Crystal record: YbFe2Ga2 (I4/mmm)

This crystal was modelled from YbFe2Ge2 (I4/mmm) by replacing Ge by Ga.

Method
We optimised the atoms and lattice with plane-wave PBEsol in our DFT code, keeping the symmetry. We then ran the hybrid HSE06 (our DFT code) and PBEsol+SOC (VASP) on the result.

Computing times, on virtual CPUs of a shared AMD EPYC server
Method | k-points | One run
PBEsol (our DFT code) | 10×10×10 | 78 s on 2 CPUs
PBEsol+SOC (VASP) | 10×10×10 | not given
r2SCAN (VASP) | 10×10×10 | not given
HSE06 (our DFT code) | 8×8×8 | 4.3 min on 8 CPUs
HSE03 (our DFT code) | 8×8×8 | 3.8 min on 8 CPUs
One run is the wall time to compute the 5-atom cell from scratch, at fixed geometry with those k-points, plus any analysis of its bands, orbitals and charges, which differs between methods.

A machine-learned potential finds that this structure, once disturbed, distorts and gains at least 6 meV per atom. Relaxed with PBEsol (VASP) in place of PBEsol (our DFT code), this cell has proportions that differ by 3%, so its geometry is uncertain. PBEsol: This metal's shear constants change too much with the k-mesh or smearing to give. PBEsol+SOC: The 4f electrons are frozen in the core as in Yb2+, so there are no 4f levels or moments; the spins' axis needn't be the easy one; such a functional's orbital moments tend to be too small, by 30 to 50% in metallic Fe and Co and several times over in CoO. HSE06 tends to make a metal's bands too wide and its moments too large, so a GGA is often nearer to measurement. The spins were started parallel, and another order may lie lower.

Structure
The crystal is tetragonal (I4/mmm). Its primitive cell in POSCAR format:
YbFe2Ga2
1.0
0 -3.7284 0
-3.7284 0 0
1.8642 -1.8642 -5.647
Fe Ga Yb
2 2 1
Direct
0.75 0.75 0.5
0.25 0.25 0.5
0.3862 0.6138 0.2276
0.6138 0.3862 0.7724
0 0 0

Stability
At 0 K, PBEsol finds no imaginary vibration at the zone centre, though the machine-learned potential PET-OMat-S finds it unstable against strain.

Properties
Property | Method and value
Formation energy (eV/atom) | PBEsol gives −0.253
Spin moment per atom (μB) | PBEsol gives 0.73, HSE06 gives 1.01, PBEsol+SOC gives 0.68
Volume per atom (Å³) | PBEsol gives 15.70
Bulk modulus (GPa) | PBEsol gives 106

It has no band gap in PBEsol. It has none in HSE06 or HSE03 either.